Relaxed structures: AgCuAl6

In AgCuAl6, one Cu atom in 4 was replaced by Mn, Co or Pt. All runs used one cell of 32 atoms, in which the atoms and the lattice relaxed.

AgCuAl6 (Fm-3m), relaxed in PBEsol:
{"group": "Fm-3m", "cell": {"a": 7.933}, "sites": [["Ag", "4b", 0, 0, 0.5], ["Al", "24d", 0, 0.25, 0.25], ["Cu", "4a", 0, 0, 0]]}

AgCuAl6 (Fm-3m), relaxed in HSE06:
{"group": "Fm-3m", "cell": {"a": 8.001}, "sites": [["Ag", "4b", 0, 0, 0.5], ["Al", "24d", 0, 0.25, 0.25], ["Cu", "4a", 0, 0, 0]]}

AgCuAl6 (Fm-3m), relaxed in HSE12:
{"group": "Fm-3m", "cell": {"a": 7.997}, "sites": [["Ag", "4b", 0, 0, 0.5], ["Al", "24d", 0, 0.25, 0.25], ["Cu", "4a", 0, 0, 0]]}

Mn substituting for Cu in AgCuAl6 (Fm-3m), 1 in 4, spin-polarized, relaxed in r2SCAN:
{"group": "Pm-3m", "cell": {"a": 7.942}, "sites": [["Ag", "1b", 0.5, 0.5, 0.5], ["Ag", "3d", 0, 0, 0.5], ["Al", "12i", 0, 0.2501, 0.2501], ["Al", "12j", 0.2496, 0.2496, 0.5], ["Cu", "3c", 0, 0.5, 0.5], ["Mn", "1a", 0, 0, 0]]}

Mn substituting for Cu in AgCuAl6 (Fm-3m), 1 in 4, spin-polarized, relaxed in PBEsol:
{"group": "Pm-3m", "cell": {"a": 7.922}, "sites": [["Ag", "1b", 0.5, 0.5, 0.5], ["Ag", "3d", 0, 0, 0.5], ["Al", "12i", 0, 0.2477, 0.2477], ["Al", "12j", 0.2488, 0.2488, 0.5], ["Cu", "3c", 0, 0.5, 0.5], ["Mn", "1a", 0, 0, 0]]}

Mn substituting for Cu in AgCuAl6 (Fm-3m), 1 in 4, spin-polarized, relaxed in HSE06:
{"group": "Pm-3m", "cell": {"a": 8.018}, "sites": [["Ag", "1b", 0.5, 0.5, 0.5], ["Ag", "3d", 0, 0, 0.5], ["Al", "12i", 0, 0.2517, 0.2517], ["Al", "12j", 0.2501, 0.2501, 0.5], ["Cu", "3c", 0, 0.5, 0.5], ["Mn", "1a", 0, 0, 0]]}

Mn substituting for Cu in AgCuAl6 (Fm-3m), 1 in 4, spin-polarized, relaxed in HSE12:
{"group": "Pm-3m", "cell": {"a": 8.018}, "sites": [["Ag", "1b", 0.5, 0.5, 0.5], ["Ag", "3d", 0, 0, 0.5], ["Al", "12i", 0, 0.2523, 0.2523], ["Al", "12j", 0.2503, 0.2503, 0.5], ["Cu", "3c", 0, 0.5, 0.5], ["Mn", "1a", 0, 0, 0]]}

Co substituting for Cu in AgCuAl6 (Fm-3m), 1 in 4, relaxed in r2SCAN:
{"group": "Pm-3m", "cell": {"a": 7.907}, "sites": [["Ag", "1b", 0.5, 0.5, 0.5], ["Ag", "3d", 0, 0, 0.5], ["Al", "12i", 0, 0.2454, 0.2454], ["Al", "12j", 0.2484, 0.2484, 0.5], ["Co", "1a", 0, 0, 0], ["Cu", "3c", 0, 0.5, 0.5]]}

Co substituting for Cu in AgCuAl6 (Fm-3m), 1 in 4, relaxed in PBEsol:
{"group": "Pm-3m", "cell": {"a": 7.906}, "sites": [["Ag", "1b", 0.5, 0.5, 0.5], ["Ag", "3d", 0, 0, 0.5], ["Al", "12i", 0, 0.2454, 0.2454], ["Al", "12j", 0.2484, 0.2484, 0.5], ["Co", "1a", 0, 0, 0], ["Cu", "3c", 0, 0.5, 0.5]]}

Co substituting for Cu in AgCuAl6 (Fm-3m), 1 in 4, relaxed in HSE06:
{"group": "Pm-3m", "cell": {"a": 7.962}, "sites": [["Ag", "1b", 0.5, 0.5, 0.5], ["Ag", "3d", 0, 0, 0.5], ["Al", "12i", 0, 0.2441, 0.2441], ["Al", "12j", 0.2479, 0.2479, 0.5], ["Co", "1a", 0, 0, 0], ["Cu", "3c", 0, 0.5, 0.5]]}

Co substituting for Cu in AgCuAl6 (Fm-3m), 1 in 4, relaxed in HSE12:
{"group": "Pm-3m", "cell": {"a": 7.957}, "sites": [["Ag", "1b", 0.5, 0.5, 0.5], ["Ag", "3d", 0, 0, 0.5], ["Al", "12i", 0, 0.2439, 0.2439], ["Al", "12j", 0.2478, 0.2478, 0.5], ["Co", "1a", 0, 0, 0], ["Cu", "3c", 0, 0.5, 0.5]]}

Pt substituting for Cu in AgCuAl6 (Fm-3m), 1 in 4, relaxed in r2SCAN:
{"group": "Pm-3m", "cell": {"a": 7.936}, "sites": [["Ag", "1b", 0.5, 0.5, 0.5], ["Ag", "3d", 0, 0, 0.5], ["Al", "12i", 0, 0.2505, 0.2505], ["Al", "12j", 0.249, 0.249, 0.5], ["Cu", "3c", 0, 0.5, 0.5], ["Pt", "1a", 0, 0, 0]]}

Pt substituting for Cu in AgCuAl6 (Fm-3m), 1 in 4, relaxed in PBEsol:
{"group": "Pm-3m", "cell": {"a": 7.934}, "sites": [["Ag", "1b", 0.5, 0.5, 0.5], ["Ag", "3d", 0, 0, 0.5], ["Al", "12i", 0, 0.2504, 0.2504], ["Al", "12j", 0.249, 0.249, 0.5], ["Cu", "3c", 0, 0.5, 0.5], ["Pt", "1a", 0, 0, 0]]}

Pt substituting for Cu in AgCuAl6 (Fm-3m), 1 in 4, relaxed in HSE06:
{"group": "Pm-3m", "cell": {"a": 7.993}, "sites": [["Ag", "1b", 0.5, 0.5, 0.5], ["Ag", "3d", 0, 0, 0.5], ["Al", "12i", 0, 0.2494, 0.2494], ["Al", "12j", 0.2486, 0.2486, 0.5], ["Cu", "3c", 0, 0.5, 0.5], ["Pt", "1a", 0, 0, 0]]}

Pt substituting for Cu in AgCuAl6 (Fm-3m), 1 in 4, relaxed in HSE12:
{"group": "Pm-3m", "cell": {"a": 7.989}, "sites": [["Ag", "1b", 0.5, 0.5, 0.5], ["Ag", "3d", 0, 0, 0.5], ["Al", "12i", 0, 0.2493, 0.2493], ["Al", "12j", 0.2485, 0.2485, 0.5], ["Cu", "3c", 0, 0.5, 0.5], ["Pt", "1a", 0, 0, 0]]}
